Relaxed structures: Sr2Pd4PAs3

In Sr2Pd4PAs3, one As atom in 12 (5-fold site) was replaced by Si or Ge. All runs used one cell of 40 atoms, in which the atoms and the lattice relaxed.

Sr2Pd4PAs3 (P-4m2), relaxed in r2SCAN (our DFT code):
{"group": "P-4m2", "cell": {"a": 4.421, "c": 10.01}, "sites": [["As", "1c", 0.5, 0.5, 0.5], ["As", "2g", 0, 0.5, 0.8672], ["P", "1d", 0, 0, 0.5], ["Pd", "1a", 0, 0, 0], ["Pd", "1b", 0.5, 0.5, 0], ["Pd", "2g", 0, 0.5, 0.6143], ["Sr", "2g", 0, 0.5, 0.254]]}

Sr2Pd4PAs3 (P-4m2), relaxed in PBEsol (our DFT code):
{"group": "P-4m2", "cell": {"a": 4.363, "c": 9.975}, "sites": [["As", "1c", 0.5, 0.5, 0.5], ["As", "2g", 0, 0.5, 0.8668], ["P", "1d", 0, 0, 0.5], ["Pd", "1a", 0, 0, 0], ["Pd", "1b", 0.5, 0.5, 0], ["Pd", "2g", 0, 0.5, 0.6166], ["Sr", "2g", 0, 0.5, 0.2542]]}

Sr2Pd4PAs3 (P-4m2), relaxed in vdW-DF2 (VASP):
{"group": "P-4m2", "cell": {"a": 4.661, "c": 10.204}, "sites": [["As", "1c", 0.5, 0.5, 0.5], ["As", "2g", 0, 0.5, 0.869], ["P", "1d", 0, 0, 0.5], ["Pd", "1a", 0, 0, 0], ["Pd", "1b", 0.5, 0.5, 0], ["Pd", "2g", 0, 0.5, 0.6124], ["Sr", "2g", 0, 0.5, 0.2528]]}

Sr2Pd4PAs3 (P-4m2), relaxed in HSE06 (our DFT code):
{"group": "P-4m2", "cell": {"a": 4.401, "c": 10.016}, "sites": [["As", "1c", 0.5, 0.5, 0.5], ["As", "2g", 0, 0.5, 0.8687], ["P", "1d", 0, 0, 0.5], ["Pd", "1a", 0, 0, 0], ["Pd", "1b", 0.5, 0.5, 0], ["Pd", "2g", 0, 0.5, 0.6154], ["Sr", "2g", 0, 0.5, 0.2536]]}

Si substituting for As (5-fold site) in Sr2Pd4PAs3 (P-4m2), 1 in 12, relaxed in r2SCAN (our DFT code):
40
Lattice="0 8.8478 0 -8.839 0 0 4.4195 4.4239 9.9752" pbc="T T T"
As -6.637 4.416 1.312
As -2.202 4.416 1.312
As -6.637 8.855 1.312
As -2.202 8.855 1.312
Sr -4.42 2.212 2.547
Sr 0 2.212 2.494
Sr 0 6.636 2.538
Sr -4.42 6.636 2.558
Pd -6.643 4.405 3.848
Pd -2.196 4.405 3.848
Pd -6.643 8.866 3.848
Pd -2.196 8.866 3.848
P -4.42 4.405 4.963
P 0 4.412 5.022
As -6.636 6.636 4.963
As -2.203 6.636 4.963
P -4.42 8.867 4.963
P 0 8.859 5.022
As -2.144 11.06 5.034
As 2.144 11.06 5.034
Pd -4.42 11.06 6.039
Pd -4.42 6.636 6.116
Pd 0 6.636 6.077
Pd 0 11.06 6.389
Sr -2.239 4.452 7.425
Sr 2.239 4.452 7.425
Sr -2.239 8.819 7.425
Sr 2.239 8.819 7.425
As 0 6.636 8.609
As -4.42 11.06 8.592
As -4.42 6.636 8.685
Si 0 11.06 8.794
Pd -2.127 11.06 9.949
Pd 2.127 11.06 9.949
Pd -2.149 6.636 9.968
Pd 2.149 6.636 9.968
Pd -4.42 8.916 9.961
Pd 0 8.934 9.954
Pd -4.42 13.204 9.961
Pd 0 13.186 9.954

Si substituting for As (5-fold site) in Sr2Pd4PAs3 (P-4m2), 1 in 12, relaxed in PBEsol (our DFT code):
40
Lattice="0 8.7233 0 -8.72 0 0 4.36 4.3617 9.949" pbc="T T T"
As -6.547 4.355 1.315
As -2.173 4.355 1.315
As -6.547 8.73 1.315
As -2.173 8.73 1.315
Sr -4.36 2.181 2.547
Sr 0 2.181 2.493
Sr -4.36 6.542 2.543
Sr 0 6.542 2.54
Pd -6.551 4.347 3.813
Pd -2.169 4.347 3.813
Pd -6.551 8.738 3.813
Pd -2.169 8.738 3.813
P -4.36 4.349 4.955
P 0 4.345 5.005
As -6.542 6.543 4.955
As -2.178 6.543 4.955
P -4.36 8.736 4.955
P 0 8.74 5.005
As -2.123 10.904 5.013
As 2.123 10.904 5.013
Pd -4.36 6.543 6.129
Pd 0 6.543 6.091
Pd -4.36 10.904 6.064
Pd 0 10.904 6.347
Sr -2.205 4.386 7.407
Sr 2.205 4.386 7.407
Sr -2.205 8.699 7.407
Sr 2.205 8.699 7.407
As 0 6.542 8.583
As -4.36 10.904 8.569
As -4.36 6.542 8.655
Si 0 10.904 8.746
Pd -2.124 6.543 9.947
Pd 2.124 6.543 9.947
Pd -4.36 8.786 9.942
Pd 0 8.786 9.926
Pd -2.12 10.904 9.922
Pd 2.12 10.904 9.922
Pd -4.36 13.023 9.942
Pd 0 13.022 9.926

Si substituting for As (5-fold site) in Sr2Pd4PAs3 (P-4m2), 1 in 12, relaxed in vdW-DF2 (VASP):
40
Lattice="0 9.3382 0 -9.3142 0 0 4.6571 4.6691 10.164" pbc="T T T"
As -6.993 4.662 1.312
As -2.321 4.662 1.312
As -6.993 9.345 1.312
As -2.321 9.345 1.312
Sr 0 2.335 2.523
Sr -4.657 2.335 2.568
Sr -4.657 7.004 2.621
Sr 0 7.004 2.556
Pd -7.012 4.64 3.943
Pd -2.302 4.64 3.943
Pd -7.012 9.368 3.943
Pd -2.302 9.368 3.943
P -4.657 4.631 5.041
As -6.984 7.004 5.047
As -2.33 7.004 5.047
P -4.657 9.376 5.041
P 0 4.675 5.12
P 0 9.333 5.12
As -2.233 11.673 5.148
As 2.233 11.673 5.148
Pd -4.657 11.673 6.101
Pd -4.657 7.004 6.225
Pd 0 7.004 6.151
Pd 0 11.673 6.594
Sr -2.363 4.706 7.577
Sr 2.363 4.706 7.577
Sr -2.363 9.301 7.577
Sr 2.363 9.301 7.577
As 0 7.004 8.793
As -4.657 11.673 8.77
As -4.657 7.004 8.863
Si 0 11.673 9.003
Pd -4.657 9.417 10.138
Pd 0 9.479 10.141
Pd -2.198 11.673 10.135
Pd 2.198 11.673 10.135
Pd -4.657 13.928 10.138
Pd 0 13.867 10.141
Pd -2.262 7.004 10.151
Pd 2.262 7.004 10.151

Si substituting for As (5-fold site) in Sr2Pd4PAs3 (P-4m2), 1 in 12, relaxed in HSE06 (our DFT code):
40
Lattice="0 8.8119 0 -8.7968 0 0 4.3984 4.406 9.9867" pbc="T T T"
As -6.605 4.398 1.298
As -2.192 4.398 1.298
As -6.605 8.82 1.298
As -2.192 8.82 1.298
Sr 0 2.203 2.473
Sr 0 6.609 2.541
Sr -4.398 2.203 2.553
Sr -4.398 6.609 2.564
Pd -6.618 4.382 3.843
Pd -2.179 4.382 3.843
Pd -6.618 8.836 3.843
Pd -2.179 8.836 3.843
P -4.398 4.388 4.961
P 0 4.393 5.036
As -6.609 6.609 4.962
As -2.187 6.609 4.962
P -4.398 8.83 4.961
P 0 8.825 5.036
As -2.112 11.015 5.048
As 2.112 11.015 5.048
Pd -4.398 11.015 6.022
Pd -4.398 6.609 6.123
Pd 0 6.609 6.086
Pd 0 11.015 6.472
Sr -2.235 4.437 7.43
Sr 2.235 4.437 7.43
Sr -2.235 8.781 7.43
Sr 2.235 8.781 7.43
As 0 6.609 8.616
As -4.398 11.015 8.591
As -4.398 6.609 8.722
Si 0 11.015 8.871
Pd -2.138 6.609 9.967
Pd 2.138 6.609 9.967
Pd -4.398 8.881 9.958
Pd 0 8.879 9.977
Pd -2.134 11.015 9.972
Pd 2.134 11.015 9.972
Pd -4.398 13.148 9.958
Pd 0 13.151 9.977

Ge substituting for As (5-fold site) in Sr2Pd4PAs3 (P-4m2), 1 in 12, relaxed in r2SCAN (our DFT code):
40
Lattice="0 8.8545 0 -8.8571 0 0 4.4286 4.4273 9.9836" pbc="T T T"
Pd -4.429 4.437 0.009
Pd -6.633 6.641 0.006
Pd -2.224 6.641 0.006
Pd -4.429 8.844 0.009
As -6.645 4.426 1.315
As -2.212 4.426 1.315
As -6.645 8.856 1.315
As -2.212 8.856 1.315
Sr 0 2.214 2.514
Sr -4.429 2.214 2.556
Sr -4.429 6.641 2.553
Sr 0 6.641 2.552
Pd -6.651 4.417 3.85
Pd -2.206 4.417 3.85
Pd -6.651 8.865 3.85
Pd -2.206 8.865 3.85
P -4.429 4.414 4.976
P 0 4.419 5.012
As -6.645 6.641 4.976
As -2.213 6.641 4.976
P -4.429 8.868 4.976
P 0 8.862 5.012
As -2.18 11.068 5.016
As 2.18 11.068 5.016
Pd -4.429 6.641 6.129
Pd 0 6.641 6.084
Pd -4.429 11.068 6.068
Pd 0 11.068 6.25
Sr -2.238 4.451 7.432
Sr 2.238 4.451 7.432
Sr -2.238 8.831 7.432
Sr 2.238 8.831 7.432
As 0 6.641 8.62
As -4.429 11.068 8.613
As -4.429 6.641 8.691
Ge 0 11.068 8.764
Pd -2.179 6.641 9.977
Pd 2.179 6.641 9.977
Pd -4.429 8.894 9.973
Pd -4.429 13.243 9.973

Ge substituting for As (5-fold site) in Sr2Pd4PAs3 (P-4m2), 1 in 12, relaxed in PBEsol (our DFT code):
40
Lattice="0 8.7356 0 -8.7403 0 0 4.3702 4.3678 9.9591" pbc="T T T"
Pd -4.37 0.005 0.008
Pd -4.37 4.363 0.008
Pd -6.56 6.552 0.006
Pd -2.18 6.552 0.006
As -6.558 4.365 1.318
As -2.182 4.365 1.318
As -6.558 8.738 1.318
As -2.182 8.738 1.318
Sr 0 2.184 2.511
Sr -4.37 6.552 2.539
Sr -4.37 2.184 2.555
Sr 0 6.552 2.552
Pd -6.561 4.36 3.817
Pd -2.179 4.36 3.817
Pd -6.561 8.743 3.817
Pd -2.179 8.743 3.817
P -4.37 4.361 4.967
P 0 4.358 4.994
As -6.553 6.552 4.967
As -2.187 6.552 4.967
P -4.37 8.743 4.967
P 0 8.745 4.994
As -2.156 10.919 4.998
As 2.156 10.919 4.998
Pd -4.37 6.552 6.14
Pd 0 6.552 6.098
Pd -4.37 10.919 6.088
Pd 0 10.919 6.23
Sr -2.206 4.388 7.415
Sr 2.206 4.388 7.415
Sr -2.206 8.715 7.415
Sr 2.206 8.715 7.415
As 0 6.552 8.595
As -4.37 10.919 8.59
As -4.37 6.552 8.66
Ge 0 10.919 8.722
Pd -2.151 6.552 9.956
Pd 2.151 6.552 9.956
Pd -4.37 8.773 9.953
Pd -4.37 13.066 9.953

Ge substituting for As (5-fold site) in Sr2Pd4PAs3 (P-4m2), 1 in 12, relaxed in vdW-DF2 (VASP):
40
Lattice="0 9.3422 0 -9.3459 0 0 4.6729 4.6711 10.1672" pbc="T T T"
Pd -4.673 4.703 0.015
Pd -6.978 7.007 0.01
Pd -2.368 7.007 0.01
Pd -4.673 9.31 0.015
As -7.01 4.672 1.316
As -2.336 4.672 1.316
As -7.01 9.341 1.316
As -2.336 9.341 1.316
Sr 0 2.336 2.543
Sr -4.673 2.336 2.586
Sr -4.673 7.007 2.61
Sr 0 7.007 2.576
Pd -7.028 4.652 3.943
Pd -2.318 4.652 3.943
Pd -7.028 9.361 3.943
Pd -2.318 9.361 3.943
P -4.673 4.646 5.055
P 0 4.664 5.114
As -7.012 7.007 5.058
As -2.334 7.007 5.058
P 0 9.349 5.114
P -4.673 9.367 5.055
As -2.288 11.678 5.123
As 2.288 11.678 5.123
Pd -4.673 11.678 6.149
Pd -4.673 7.007 6.211
Pd 0 7.007 6.169
Pd 0 11.678 6.389
Sr -2.373 4.708 7.578
Sr 2.373 4.708 7.578
Sr -2.373 9.306 7.578
Sr 2.373 9.306 7.578
As 0 7.007 8.804
As -4.673 11.678 8.796
As -4.673 7.007 8.86
Ge 0 11.678 8.95
Pd -4.673 9.389 10.148
Pd -4.673 13.967 10.148
Pd -2.294 7.007 10.154
Pd 2.294 7.007 10.154

Ge substituting for As (5-fold site) in Sr2Pd4PAs3 (P-4m2), 1 in 12, relaxed in HSE06 (our DFT code):
40
Lattice="0 8.8223 0 -8.8218 0 0 4.4109 4.4111 9.9896" pbc="T T T"
Pd -4.411 0.009 0.018
Pd -4.411 4.402 0.018
Pd -6.625 6.617 0.016
Pd -2.196 6.617 0.016
As -6.617 4.411 1.299
As -2.204 4.411 1.299
As -6.617 8.823 1.299
As -2.204 8.823 1.299
Sr 0 2.206 2.501
Sr -4.411 2.206 2.562
Sr -4.411 6.617 2.555
Sr 0 6.617 2.556
Pd -6.628 4.396 3.841
Pd -2.194 4.396 3.841
Pd -6.628 8.837 3.841
Pd -2.194 8.837 3.841
P -4.411 4.397 4.975
P 0 4.4 5.022
As -6.619 6.617 4.973
As -2.203 6.617 4.973
P -4.411 8.837 4.975
P 0 8.833 5.022
As -2.157 11.028 5.026
As 2.157 11.028 5.026
Pd -4.411 6.617 6.145
Pd 0 6.617 6.078
Pd -4.411 11.028 6.053
Pd 0 11.028 6.311
Sr -2.233 4.438 7.434
Sr 2.233 4.438 7.434
Sr -2.233 8.796 7.434
Sr 2.233 8.796 7.434
As 0 6.617 8.621
As -4.411 11.028 8.612
As -4.411 6.617 8.732
Ge 0 11.028 8.827
Pd -2.173 6.617 9.974
Pd 2.173 6.617 9.974
Pd -4.411 8.859 9.968
Pd -4.411 13.197 9.968
